Relaxed structures: Mg2SnSiN4

One point defect at a time was put into Mg2SnSiN4: Si-on-Mg antisite (site 1 of 2); Mg interstitial. The perfect cell has 32 atoms. Its lattice was held, and the atoms relaxed.

A neutral Si-on-Mg antisite (site 1 of 2) in Mg2SnSiN4 (I-4), 32-atom cell, relaxed in PBEsol (VASP):
{"group": "I-4", "cell": {"a": 6.662, "c": 17.597}, "sites": [["Mg", "2b", 0, 0, 0.5], ["Mg", "2c", 0, 0.5, 0.25], ["Mg", "2d", 0, 0.5, 0.75], ["Mg", "8g", 0.2469, 0.2482, 0.1248], ["N", "8g", 0.0001, 0.7775, 0.6914], ["N", "8g", 0.0004, 0.28, 0.4427], ["N", "8g", 0.0011, 0.2565, 0.9503], ["N", "8g", 0.0018, 0.2185, 0.196], ["Si", "2a", 0, 0, 0], ["Si", "4e", 0, 0, 0.2526], ["Si", "4f", 0, 0.5, 0.0038], ["Sn", "8g", 0.244, 0.7517, 0.1256]]}

A neutral Mg interstitial in Mg2SnSiN4 (I-4), 32-atom cell, relaxed in PBEsol (VASP):
33
Lattice="4.7108 -4.7108 0 -4.7108 -4.7108 0 4.7108 0 -8.7984" pbc="T T T"
Si 7.023 -2.355 -8.734
Mg 0.044 -4.766 -8.274
N 6.029 -6.044 -7.866
N 3.345 -8.114 -7.762
N 3.424 -3.359 -7.797
N 1.362 -6.108 -7.604
Mg 4.692 -6.993 -6.673
Sn 6.98 -4.737 -6.628
Sn 2.4 -4.67 -6.548
Mg 4.708 -2.388 -6.49
N 1.032 -3.532 -5.497
N 3.631 -0.987 -5.459
N 3.752 -5.707 -5.416
N 5.772 -3.699 -5.367
Si 0.047 -4.674 -4.577
Mg 2.431 -7.089 -4.524
Si 4.71 -4.669 -4.425
Mg 2.379 -2.298 -4.363
N 1.17 -5.708 -3.85
N -0.994 -3.712 -3.49
N 3.728 -3.609 -3.346
N 0.979 -0.982 -3.302
Mg 2.133 -4.752 -2.282
Mg -2.22 -4.722 -2.196
Sn 0.028 -2.516 -2.201
Sn 0.202 -6.633 -2.074
Mg 4.642 -4.578 -1.889
N 3.449 -6.031 -1.026
N 1.308 -8.269 -0.882
N -1.463 -6.015 -0.897
N 1.316 -3.415 -0.929
Mg -0.022 -4.737 0
Si -2.362 -2.388 -0.013
